Computed properties of Y2RuCo3 (R-3m)

This crystal was derived from Sc2FeCo3 (R-3m) by replacing Fe by Ru, then replacing Sc by Y.

The geometry is from r2SCAN (500 eV cutoff) under symmetry constraints. Values from the hybrid HSE06 and PBEsol follow a separate relaxation.

Computing times, on virtual CPUs of a shared AMD EPYC server
Method | k-points | One run
r2SCAN | 9×9×9 | 1.7 min on 1 CPU
PBEsol | 9×9×9 | 58 s on 1 CPU
r2SCAN (second run) | 9×9×9 | 64 s on 1 CPU
HSE06 | 7×7×7 | 71 s on 8 CPUs
HISS | 7×7×7 | 67 s on 8 CPUs
PBEsol+DMFT (w2dynamics) | 10×10×10 | not given
One run is the wall time to compute the 6-atom cell from scratch, at fixed geometry with those k-points, plus any analysis of its bands, orbitals and charges, which differs between methods. DMFT's k-points and times are for primitive cells, which can have fewer atoms, and one run covers its bands and all the iterations of its loop.

r2SCAN tends to overstate a metal's moments. HSE06 tends to make a metal's bands too wide and its moments too large, so a GGA is often nearer to measurement. The density of states is a broadened average over interpolated bands, and can be 20% or more from the value at the Fermi level itself. Bulk Y2RuCo3 was computed with parallel spins. At its relaxed geometry under PBEsol, one antiparallel start ends within 15 meV per magnetic atom, so the true order is left open. That test may not hold for r2SCAN, which finds much larger moments.

data_Y2RuCo3
_symmetry_space_group_name_H-M 'R-3m'
_symmetry_Int_Tables_number 166
_cell_length_a 5.201
_cell_length_b 5.201
_cell_length_c 12.488
_cell_angle_alpha 90
_cell_angle_beta 90
_cell_angle_gamma 120
loop_
_atom_site_label
_atom_site_fract_x
_atom_site_fract_y
_atom_site_fract_z
Y1 0 0 0.3731
Ru1 0 0 0
Co1 0 0.5 0.5

Formation energy (eV/atom): r2SCAN gives −0.204, HSE06 gives −0.297, PBEsol gives −0.213
Spin moment per atom (μB): r2SCAN gives 0.74, HSE06 gives 0.90, PBEsol gives 0.37
Volume per atom (Å³): r2SCAN gives 16.25, HSE06 gives 17.06, PBEsol gives 15.20
Bulk modulus (GPa): PBEsol gives 140
Density of states at E_F (states/eV per atom): r2SCAN gives 0.61, HSE06 gives 0.38, PBEsol gives 1.17
Shear modulus (GPa): PBEsol gives 41

It has no band gap in r2SCAN. It has none in HSE06 or HISS either. Dynamical mean-field theory (PBEsol+DMFT in w2dynamics; U = 7.3 eV and J = 0.88 eV on Co d; U = 4.7 eV and J = 0.62 eV on Ru d) describes the paramagnet at 600 K. Such results depend on U and J. The paramagnet is a Fermi liquid. It has a mass enhancement of 1.7 and no large unscreened d moment.

At 0 K, r2SCAN finds no imaginary vibration at the zone centre, though HSE06 finds it unstable against strain.